Relaxed structures: NbTi2SnS8

Sheets with different numbers of (100) layers were taken from layered NbTi2SnS8, stacked as in the bulk. Indices refer to the conventional cell of the ordered crystal (C2). Each sheet stands free in vacuum, and its atoms and in-plane lattice relaxed.

NbTi2SnS8 (C2), relaxed in rVV10:
{"group": "C2", "cell": {"a": 11.441, "b": 7.18, "c": 6.203, "beta": 90.12}, "sites": [["Nb", "2b", 0, 0.7765, 0.5], ["S", "4c", 0.1235, 0.7624, 0.8282], ["S", "4c", 0.1243, 0.2289, 0.823], ["S", "4c", 0.1262, 0.4958, 0.3577], ["S", "4c", 0.127, 0.9979, 0.3283], ["Sn", "2a", 0, 0.4893, 0], ["Ti", "2a", 0, 0.9997, 0], ["Ti", "2b", 0, 0.2645, 0.5]]}

A sheet of NbTi2SnS8 (C2), 1 layer, relaxed in r2SCAN+D3(BJ):
12
Lattice="7.0588 0 0 0 6.0929 0 0 0 15.9058" pbc="T T F"
S 1.642 1.071 6.53
S 3.505 3.963 6.529
S 0.006 4.084 6.518
S 5.351 1.035 6.555
Ti 0.008 0 7.953
Sn 3.456 0 7.953
Ti 1.834 3.046 7.953
Nb 5.459 3.046 7.953
S 0.006 2.009 9.388
S 3.505 2.13 9.376
S 1.642 5.022 9.376
S 5.351 5.058 9.351

A sheet of NbTi2SnS8 (C2), 1 layer, relaxed in rVV10:
12
Lattice="7.1721 0 0 0 6.1919 0 0 0 15.9058" pbc="T T F"
S 1.639 1.099 6.523
S 5.461 1.066 6.543
S 3.553 3.988 6.504
S 7.16 4.158 6.499
Ti 0.002 0 7.953
Sn 3.504 0 7.953
Ti 1.91 3.096 7.953
Nb 5.576 3.096 7.953
S 7.16 2.034 9.407
S 3.553 2.204 9.402
S 1.639 5.093 9.382
S 5.461 5.126 9.362

A sheet of NbTi2SnS8 (C2), 2 layers, relaxed in r2SCAN+D3(BJ):
24
Lattice="7.0619 0 0 0 6.0974 0 0 0 21.6271" pbc="T T F"
S 1.626 1.076 6.502
S 5.379 1.057 6.532
S 3.521 3.945 6.496
S 7.039 4.064 6.522
Ti 1.819 3.089 7.872
Ti 0.008 6.035 7.916
Sn 3.467 6.097 7.858
Nb 5.441 2.996 8.07
S 3.499 2.124 9.344
S 1.666 5.032 9.331
S 5.34 5.075 9.324
S 0.037 1.991 9.385
S 3.568 4.095 12.242
S 1.809 1.01 12.303
S 5.197 1.054 12.296
S 7.029 3.962 12.283
Nb 1.91 3.09 13.557
Ti 3.539 0.051 13.711
Ti 5.35 2.997 13.755
Sn 6.998 6.087 13.769
S 3.508 2.021 15.105
S 7.052 2.14 15.131
S 1.848 5.028 15.095
S 5.157 5.009 15.125

A sheet of NbTi2SnS8 (C2), 2 layers, relaxed in rVV10:
24
Lattice="7.2012 0 0 0 6.2252 0 0 0 21.6271" pbc="T T F"
S 3.575 3.996 6.445
S 1.611 1.124 6.521
S 5.528 1.114 6.529
S 7.143 4.139 6.513
Sn 3.541 0.006 7.834
Ti 1.908 3.186 7.802
Ti 7.197 6.072 7.893
Nb 5.572 2.995 8.157
S 1.677 5.136 9.323
S 5.477 5.17 9.33
S 0.023 2.021 9.434
S 3.556 2.238 9.364
S 3.623 4.193 12.193
S 1.876 1.044 12.298
S 5.278 1.078 12.304
S 7.157 3.975 12.263
Nb 1.971 3.219 13.47
Ti 3.596 0.141 13.734
Ti 5.509 3.028 13.825
Sn 7.142 6.207 13.793
S 3.542 2.075 15.114
S 1.927 5.099 15.098
S 5.211 5.089 15.106
S 7.175 2.217 15.182

A sheet of NbTi2SnS8 (C2), 3 layers, relaxed in r2SCAN+D3(BJ):
36
Lattice="7.0583 0 0 0 6.0945 0 0 0 27.3483" pbc="T T F"
S 1.622 1.073 6.491
S 5.374 1.056 6.521
S 3.516 3.941 6.484
S 7.03 4.06 6.512
Sn 3.463 6.092 7.845
Ti 1.815 3.087 7.858
Ti 0.005 6.025 7.906
Nb 5.436 2.989 8.068
S 3.493 2.122 9.333
S 1.665 5.027 9.32
S 5.333 5.071 9.314
S 0.036 1.986 9.377
S 3.542 4.075 12.243
S 1.832 1.024 12.277
S 5.179 1.059 12.258
S 7.044 3.948 12.257
Nb 1.923 3.036 13.674
Ti 5.351 3.036 13.674
Ti 3.54 6.083 13.674
Sn 6.994 6.083 13.674
S 3.542 1.997 15.105
S 7.044 2.123 15.092
S 1.832 5.047 15.071
S 5.179 5.012 15.09
S 1.665 1.044 18.029
S 5.333 1 18.034
S 3.493 3.949 18.015
S 0.036 4.085 17.972
Nb 5.436 3.083 19.281
Ti 0.005 0.047 19.442
Ti 1.815 2.985 19.491
Sn 3.463 6.074 19.504
S 7.03 2.011 20.836
S 5.374 5.015 20.827
S 3.516 2.131 20.865
S 1.622 4.998 20.857

A sheet of NbTi2SnS8 (C2), 3 layers, relaxed in rVV10:
36
Lattice="7.1932 0 0 0 6.2171 0 0 0 27.3483" pbc="T T F"
S 3.566 3.996 6.442
S 1.604 1.123 6.52
S 5.516 1.113 6.526
S 7.129 4.139 6.512
Sn 3.532 0.01 7.837
Ti 1.9 3.182 7.799
Ti 7.183 6.067 7.903
Nb 5.561 2.992 8.151
S 1.673 5.13 9.326
S 5.463 5.164 9.334
S 0.017 2.021 9.435
S 3.545 2.241 9.364
S 7.175 3.985 12.233
S 3.591 4.167 12.223
S 1.901 1.06 12.266
S 5.25 1.092 12.255
Nb 2.002 3.097 13.674
Ti 5.515 3.097 13.674
Ti 3.603 6.205 13.674
Sn 7.125 6.205 13.674
S 3.591 2.027 15.126
S 7.175 2.208 15.115
S 1.901 5.133 15.082
S 5.25 5.102 15.093
S 0.017 4.172 17.913
S 5.463 1.029 18.014
S 1.673 1.064 18.023
S 3.545 3.952 17.984
Nb 5.561 3.201 19.197
Ti 7.183 0.127 19.445
Ti 1.9 3.011 19.549
Sn 3.532 6.184 19.512
S 7.129 2.054 20.836
S 1.604 5.07 20.828
S 5.516 5.081 20.822
S 3.566 2.197 20.907
